Relaxed structures: BaAu2GeTe4

Films of BaAu2GeTe4 with (010) faces were cut to different thicknesses. Each has the bulk's composition, and bare surfaces. Indices refer to the conventional cell of the ordered crystal (I222). The in-plane lattice was held at the bulk's, and all atoms relaxed.

BaAu2GeTe4 (I222), relaxed in PBEsol (doubtful: it relaxed to a cell whose proportions differ from the given one's by over 8%):
{"group": "I222", "cell": {"a": 7.287, "b": 7.853, "c": 8.765}, "sites": [["Au", "4j", 0, 0.5, 0.1626], ["Ba", "2a", 0, 0, 0], ["Ge", "2c", 0, 0, 0.5], ["Te", "8k", 0.2051, 0.1941, 0.6739]]}

The (010) surface of BaAu2GeTe4 (I222), 4.0 Å film, relaxed in HSE06:
8
Lattice="8.8947 0 0 0 7.2212 0 0 0 16.0504" pbc="T T F"
Te 1.575 2.134 6.545
Te 7.32 5.087 6.545
Au 1.573 0 8.025
Au 7.322 0 8.025
Ge 0 3.611 8.025
Ba 4.447 3.611 8.025
Te 7.32 2.134 9.506
Te 1.575 5.087 9.506

The (010) surface of BaAu2GeTe4 (I222), 4.0 Å film, relaxed in PBEsol:
8
Lattice="8.7655 0 0 0 7.2848 0 0 0 16.0504" pbc="T T F"
Te 1.563 2.127 6.566
Te 7.202 5.157 6.566
Au 1.479 0 8.025
Au 7.286 0 8.025
Ge 0 3.642 8.025
Ba 4.383 3.642 8.025
Te 7.202 2.127 9.485
Te 1.563 5.157 9.485

The (010) surface of BaAu2GeTe4 (I222), 4.0 Å film, relaxed in r2SCAN:
8
Lattice="8.8879 0 0 0 7.2454 0 0 0 16.0504" pbc="T T F"
Te 1.563 2.126 6.536
Te 7.325 5.119 6.536
Au 1.538 0 8.025
Au 7.35 0 8.025
Ge 0 3.623 8.025
Ba 4.444 3.623 8.025
Te 7.325 2.126 9.514
Te 1.563 5.119 9.514

The (010) surface of BaAu2GeTe4 (I222), 7.9 Å film, relaxed in HSE06:
16
Lattice="8.8947 0 0 0 7.2212 0 0 0 20.0195" pbc="T T F"
Te 1.694 2.251 6.263
Te 7.2 4.97 6.263
Au 1.547 0.099 7.712
Ge 0 3.611 7.682
Au 7.348 7.122 7.712
Ba 4.447 3.611 8.204
Te 7.458 2.033 9.208
Te 1.437 5.188 9.208
Te 3.01 1.578 10.812
Te 5.885 5.644 10.812
Ba 0 0 11.815
Ge 4.447 0 12.338
Au 5.994 3.511 12.307
Au 2.9 3.71 12.307
Te 6.142 1.359 13.756
Te 2.753 5.862 13.756

The (010) surface of BaAu2GeTe4 (I222), 7.9 Å film, relaxed in PBEsol:
16
Lattice="8.7655 0 0 0 7.2848 0 0 0 20.0195" pbc="T T F"
Te 1.628 2.189 6.43
Te 7.138 5.096 6.43
Ge 0 3.642 7.831
Au 1.465 0.124 8.001
Au 7.3 7.161 8.001
Ba 4.383 3.642 8.219
Te 7.303 2.086 9.379
Te 1.463 5.199 9.379
Te 2.92 1.557 10.641
Te 5.846 5.728 10.641
Ba 0 0 11.801
Au 5.848 3.518 12.018
Au 2.918 3.767 12.018
Ge 4.383 0 12.188
Te 6.01 1.453 13.59
Te 2.755 5.832 13.59

The (010) surface of BaAu2GeTe4 (I222), 7.9 Å film, relaxed in r2SCAN:
16
Lattice="8.8879 0 0 0 7.2454 0 0 0 20.0195" pbc="T T F"
Te 1.66 2.222 6.281
Te 7.228 5.024 6.281
Ge 0 3.623 7.714
Au 1.516 0.089 7.762
Au 7.372 7.157 7.762
Ba 4.444 3.623 8.18
Te 7.44 2.048 9.253
Te 1.448 5.198 9.253
Te 2.996 1.575 10.767
Te 5.892 5.671 10.767
Ba 0 0 11.84
Ge 4.444 0 12.305
Au 5.96 3.534 12.258
Au 2.928 3.711 12.258
Te 6.104 1.401 13.739
Te 2.784 5.845 13.739

The (010) surface of BaAu2GeTe4 (I222), 11.9 Å film, relaxed in HSE06:
24
Lattice="8.8947 0 0 0 7.2212 0 0 0 23.9887" pbc="T T F"
Te 1.687 2.264 6.122
Te 7.208 4.957 6.122
Au 1.535 0.099 7.552
Ge 0 3.611 7.567
Au 7.36 7.122 7.552
Ba 4.447 3.611 8.042
Te 7.481 2.007 9.09
Te 1.413 5.214 9.09
Te 2.903 1.471 10.507
Te 5.992 5.75 10.507
Ba 0 0 11.994
Ge 4.447 0 11.994
Au 2.912 3.611 11.994
Au 5.983 3.611 11.994
Te 5.992 1.471 13.482
Te 2.903 5.75 13.482
Te 1.413 2.007 14.898
Te 7.481 5.214 14.898
Ba 4.447 3.611 15.946
Au 7.36 0.099 16.436
Ge 0 3.611 16.421
Au 1.535 7.122 16.436
Te 7.208 2.264 17.867
Te 1.687 4.957 17.867

The (010) surface of BaAu2GeTe4 (I222), 11.9 Å film, relaxed in PBEsol:
24
Lattice="8.7655 0 0 0 7.2848 0 0 0 23.9887" pbc="T T F"
Te 1.625 2.211 6.405
Te 7.141 5.074 6.405
Ge 0 3.642 7.836
Au 1.455 0.12 7.942
Au 7.311 7.165 7.942
Ba 4.383 3.642 8.213
Te 7.322 2.059 9.372
Te 1.444 5.226 9.372
Te 2.842 1.493 10.502
Te 5.924 5.792 10.502
Ba 0 0 11.994
Ge 4.383 0 11.994
Au 2.921 3.642 11.994
Au 5.845 3.642 11.994
Te 5.924 1.493 13.486
Te 2.842 5.792 13.486
Te 1.444 2.059 14.616
Te 7.322 5.226 14.616
Ba 4.383 3.642 15.776
Au 7.311 0.12 16.047
Au 1.455 7.165 16.047
Ge 0 3.642 16.153
Te 7.141 2.211 17.584
Te 1.625 5.074 17.584

The (010) surface of BaAu2GeTe4 (I222), 11.9 Å film, relaxed in r2SCAN:
24
Lattice="8.8879 0 0 0 7.2454 0 0 0 23.9887" pbc="T T F"
Te 1.657 2.238 6.148
Te 7.231 5.008 6.148
Au 1.504 0.087 7.605
Ge 0 3.623 7.605
Au 7.384 7.158 7.605
Ba 4.444 3.623 8.043
Te 7.464 2.022 9.14
Te 1.424 5.223 9.14
Te 2.903 1.485 10.498
Te 5.985 5.76 10.498
Ba 0 0 11.994
Ge 4.444 0 11.994
Au 2.94 3.623 11.994
Au 5.947 3.623 11.994
Te 5.985 1.485 13.491
Te 2.903 5.76 13.491
Te 1.424 2.022 14.849
Te 7.464 5.223 14.849
Ba 4.444 3.623 15.946
Au 7.384 0.087 16.384
Ge 0 3.623 16.384
Au 1.504 7.158 16.384
Te 7.231 2.238 17.841
Te 1.657 5.008 17.841

The (010) surface of BaAu2GeTe4 (I222), 15.9 Å film, relaxed in HSE06:
32
Lattice="8.8947 0 0 0 7.2212 0 0 0 27.9578" pbc="T T F"
Te 1.693 2.27 5.968
Te 7.202 4.951 5.968
Au 1.533 0.102 7.394
Ge 0 3.611 7.413
Au 7.361 7.119 7.394
Ba 4.447 3.611 7.903
Te 7.486 2.002 8.935
Te 1.409 5.219 8.935
Te 2.907 1.444 10.343
Te 5.987 5.777 10.343
Ba 0 0 11.825
Au 2.923 3.61 11.794
Au 5.972 3.611 11.794
Ge 4.447 0 11.866
Te 5.961 1.512 13.343
Te 2.934 5.709 13.343
Te 1.514 2.098 14.615
Te 7.381 5.123 14.615
Ge 0 3.611 16.092
Ba 4.447 3.611 16.133
Au 7.37 0.001 16.164
Au 1.525 7.22 16.164
Te 7.355 2.166 17.614
Te 1.54 5.055 17.614
Te 3.038 1.608 19.023
Te 5.856 5.613 19.023
Ba 0 0 20.055
Ge 4.447 0 20.545
Au 5.981 3.508 20.563
Au 2.914 3.713 20.563
Te 6.14 1.34 21.989
Te 2.755 5.881 21.989

The (010) surface of BaAu2GeTe4 (I222), 15.9 Å film, relaxed in PBEsol:
32
Lattice="8.7655 0 0 0 7.2848 0 0 0 27.9578" pbc="T T F"
Te 1.621 2.221 6.449
Te 7.145 5.063 6.449
Ge 0 3.642 7.892
Au 1.441 0.141 8.001
Au 7.325 7.144 8.001
Ba 4.383 3.642 8.263
Te 7.317 2.051 9.422
Te 1.448 5.234 9.422
Te 2.861 1.447 10.497
Te 5.904 5.837 10.497
Au 5.82 3.61 11.887
Au 2.945 3.675 11.887
Ba 0 0 12.001
Ge 4.383 0 12.069
Te 5.925 1.546 13.516
Te 2.84 5.739 13.516
Te 1.542 2.097 14.442
Te 7.223 5.188 14.442
Ge 0 3.642 15.889
Ba 4.383 3.642 15.957
Au 1.437 0.032 16.071
Au 7.328 7.253 16.071
Te 7.244 2.195 17.461
Te 1.521 5.09 17.461
Te 2.934 1.591 18.536
Te 5.831 5.694 18.536
Ba 0 0 19.695
Au 5.823 3.501 19.957
Au 2.942 3.784 19.957
Ge 4.383 0 20.066
Te 6.003 1.421 21.509
Te 2.762 5.864 21.509

The (010) surface of BaAu2GeTe4 (I222), 15.9 Å film, relaxed in r2SCAN:
32
Lattice="8.8879 0 0 0 7.2454 0 0 0 27.9578" pbc="T T F"
Te 1.664 2.245 6.01
Te 7.224 5.001 6.01
Au 1.502 0.091 7.462
Ge 0 3.623 7.467
Au 7.385 7.154 7.462
Ba 4.444 3.623 7.921
Te 7.469 2.016 9
Te 1.419 5.229 9
Te 2.906 1.457 10.35
Te 5.982 5.788 10.35
Au 2.949 3.623 11.803
Au 5.939 3.622 11.803
Ba 0 0 11.85
Ge 4.444 0 11.882
Te 5.955 1.527 13.366
Te 2.933 5.718 13.366
Te 1.511 2.095 14.592
Te 7.377 5.15 14.592
Ge 0 3.623 16.076
Ba 4.444 3.623 16.108
Au 1.495 0.001 16.154
Au 7.393 -0.001 16.154
Te 7.35 2.166 17.608
Te 1.538 5.08 17.608
Te 3.025 1.606 18.958
Te 5.863 5.639 18.958
Ba 0 0 20.036
Ge 4.444 0 20.491
Au 5.946 3.531 20.496
Au 2.942 3.714 20.496
Te 6.108 1.378 21.948
Te 2.78 5.867 21.948
